Crystal record: Cu5Zn2Ga (I4/mmm)

The starting structure is a calculated one from the Alexandria database (agm005842140).

VASP relaxed the cell in r2SCAN, with PBE PAW potentials (Cu, Zn, Ga_d), a 500 eV cutoff, Gaussian smearing of 0.1 eV. A copy was also relaxed with the machine-learned potential MACE-MPA-0.

Computing times, on virtual CPUs of a shared AMD EPYC server
Method | k-points | One run
r2SCAN (VASP) | 9×9×9 | not given
r2SCAN (GPAW) | 9×9×9 | 11 min on 8 CPUs
v2-sregTM (VASP) | 9×9×9 | not given
MACE-MPA-0 | n/a | under 1 s on 1 CPU
One run is the wall time to compute the 8-atom cell from scratch, at fixed geometry with those k-points, plus any analysis of its bands, orbitals and charges, which differs between methods.

The density of states is a broadened average over interpolated bands, and can be 20% or more from the value at the Fermi level itself.

The crystal is tetragonal (I4/mmm). Its primitive cell in fractional coordinates:
a, b, c = 3.768, 3.768, 7.443 Å; α, β, γ = 104.66°, 75.34°, 90°
Cu 0 0 0
Cu 0.6241 0.8759 0.7518
Cu 0.3759 0.1241 0.2482
Cu 0.1241 0.3759 0.7518
Cu 0.8759 0.6241 0.2482
Zn 0.2478 0.7522 0.5044
Zn 0.7522 0.2478 0.4956
Ga 0.5 0.5 0

At 0 K, MACE-MPA-0 finds no imaginary vibration in a supercell of 32 atoms.

Property | Method and value
Formation energy (eV/atom) | r2SCAN gives −0.096, MACE-MPA-0 gives −0.096
Volume per atom (Å³) | r2SCAN gives 12.33, MACE-MPA-0 gives 12.85
Bulk modulus (GPa) | MACE-MPA-0 gives 115
Density of states at E_F (states/eV per atom) | r2SCAN gives 0.27

It has no band gap in r2SCAN.